Relaxed structures: Cu2CoGeSe4

In Cu2CoGeSe4, every Co atom was replaced by Fe or Zn. Each began in the structure of Cu2CoGeSe4, and the atoms and the lattice relaxed within its symmetry.

Cu2CoGeSe4 (I-42m), spin-polarized, relaxed in r2SCAN+rVV10:
{"group": "I-42m", "cell": {"a": 5.516, "c": 11.046}, "sites": [["Co", "2a", 0, 0, 0], ["Cu", "4d", 0, 0.5, 0.25], ["Ge", "2b", 0, 0, 0.5], ["Se", "8i", 0.2487, 0.2487, 0.8724]]}
